Relaxed structures: WPt12Al3

In WPt12Al3, one Al atom in 6 (site 1 of 2) was replaced by Ni, Hg or Pb. All runs used one cell of 32 atoms, in which the atoms and the lattice relaxed.

WPt12Al3 (P4/mmm), relaxed in r2SCAN (VASP):
{"group": "P4/mmm", "cell": {"a": 3.911, "c": 15.629}, "sites": [["Al", "1b", 0, 0, 0.5], ["Al", "2g", 0, 0, 0.2605], ["Pt", "1c", 0.5, 0.5, 0], ["Pt", "1d", 0.5, 0.5, 0.5], ["Pt", "2h", 0.5, 0.5, 0.2496], ["Pt", "4i", 0, 0.5, 0.1235], ["Pt", "4i", 0, 0.5, 0.376], ["W", "1a", 0, 0, 0]]}

WPt12Al3 (P4/mmm), relaxed in PBEsol (VASP):
{"group": "P4/mmm", "cell": {"a": 3.891, "c": 15.549}, "sites": [["Al", "1b", 0, 0, 0.5], ["Al", "2g", 0, 0, 0.2594], ["Pt", "1c", 0.5, 0.5, 0], ["Pt", "1d", 0.5, 0.5, 0.5], ["Pt", "2h", 0.5, 0.5, 0.2495], ["Pt", "4i", 0, 0.5, 0.1235], ["Pt", "4i", 0, 0.5, 0.376], ["W", "1a", 0, 0, 0]]}

Ni substituting for Al (site 1 of 2) in WPt12Al3 (P4/mmm), 1 in 6, spin-polarized, relaxed in r2SCAN (VASP):
{"group": "I4/mmm", "cell": {"a": 5.523, "c": 31.265}, "sites": [["Al", "2b", 0, 0, 0.5], ["Al", "4e", 0, 0, 0.119], ["Al", "4e", 0, 0, 0.3812], ["Ni", "2a", 0, 0, 0], ["Pt", "4c", 0, 0.5, 0], ["Pt", "4d", 0, 0.5, 0.25], ["Pt", "8g", 0, 0.5, 0.1252], ["Pt", "16m", 0.2499, 0.2499, 0.3118], ["Pt", "16m", 0.25, 0.25, 0.4382], ["W", "4e", 0, 0, 0.25]]}

Ni substituting for Al (site 1 of 2) in WPt12Al3 (P4/mmm), 1 in 6, spin-polarized, relaxed in PBEsol (VASP):
{"group": "I4/mmm", "cell": {"a": 5.492, "c": 31.111}, "sites": [["Al", "2b", 0, 0, 0.5], ["Al", "4e", 0, 0, 0.1197], ["Al", "4e", 0, 0, 0.3811], ["Ni", "2a", 0, 0, 0], ["Pt", "4c", 0, 0.5, 0], ["Pt", "4d", 0, 0.5, 0.25], ["Pt", "8g", 0, 0.5, 0.1252], ["Pt", "16m", 0.2497, 0.2497, 0.0617], ["Pt", "16m", 0.2498, 0.2498, 0.3118], ["W", "4e", 0, 0, 0.2499]]}

Hg substituting for Al (site 1 of 2) in WPt12Al3 (P4/mmm), 1 in 6, relaxed in r2SCAN (VASP):
{"group": "I4/mmm", "cell": {"a": 5.56, "c": 31.407}, "sites": [["Al", "2b", 0, 0, 0.5], ["Al", "4e", 0, 0, 0.1196], ["Al", "4e", 0, 0, 0.3792], ["Hg", "2a", 0, 0, 0], ["Pt", "4c", 0, 0.5, 0], ["Pt", "4d", 0, 0.5, 0.25], ["Pt", "8g", 0, 0.5, 0.1269], ["Pt", "16m", 0.2457, 0.2457, 0.4354], ["Pt", "16m", 0.25, 0.25, 0.311], ["W", "4e", 0, 0, 0.2501]]}

Hg substituting for Al (site 1 of 2) in WPt12Al3 (P4/mmm), 1 in 6, relaxed in PBEsol (VASP):
{"group": "I4/mmm", "cell": {"a": 5.529, "c": 31.244}, "sites": [["Al", "2b", 0, 0, 0.5], ["Al", "4e", 0, 0, 0.1202], ["Al", "4e", 0, 0, 0.3787], ["Hg", "2a", 0, 0, 0], ["Pt", "4c", 0, 0.5, 0], ["Pt", "4d", 0, 0.5, 0.25], ["Pt", "8g", 0, 0.5, 0.1267], ["Pt", "16m", 0.246, 0.246, 0.4356], ["Pt", "16m", 0.25, 0.25, 0.3111], ["W", "4e", 0, 0, 0.25]]}

Pb substituting for Al (site 1 of 2) in WPt12Al3 (P4/mmm), 1 in 6, relaxed in r2SCAN (VASP):
{"group": "I4/mmm", "cell": {"a": 5.572, "c": 31.452}, "sites": [["Al", "2b", 0, 0, 0.5], ["Al", "4e", 0, 0, 0.121], ["Al", "4e", 0, 0, 0.3771], ["Pb", "2a", 0, 0, 0], ["Pt", "4c", 0, 0.5, 0], ["Pt", "4d", 0, 0.5, 0.25], ["Pt", "8g", 0, 0.5, 0.1272], ["Pt", "16m", 0.2449, 0.2449, 0.4346], ["Pt", "16m", 0.2496, 0.2496, 0.1892], ["W", "4e", 0, 0, 0.2502]]}

Pb substituting for Al (site 1 of 2) in WPt12Al3 (P4/mmm), 1 in 6, relaxed in PBEsol (VASP):
{"group": "I4/mmm", "cell": {"a": 5.541, "c": 31.29}, "sites": [["Al", "2b", 0, 0, 0.5], ["Al", "4e", 0, 0, 0.1215], ["Al", "4e", 0, 0, 0.3768], ["Pb", "2a", 0, 0, 0], ["Pt", "4c", 0, 0.5, 0], ["Pt", "4d", 0, 0.5, 0.25], ["Pt", "8g", 0, 0.5, 0.127], ["Pt", "16m", 0.2451, 0.2451, 0.4348], ["Pt", "16m", 0.2496, 0.2496, 0.1892], ["W", "4e", 0, 0, 0.2502]]}
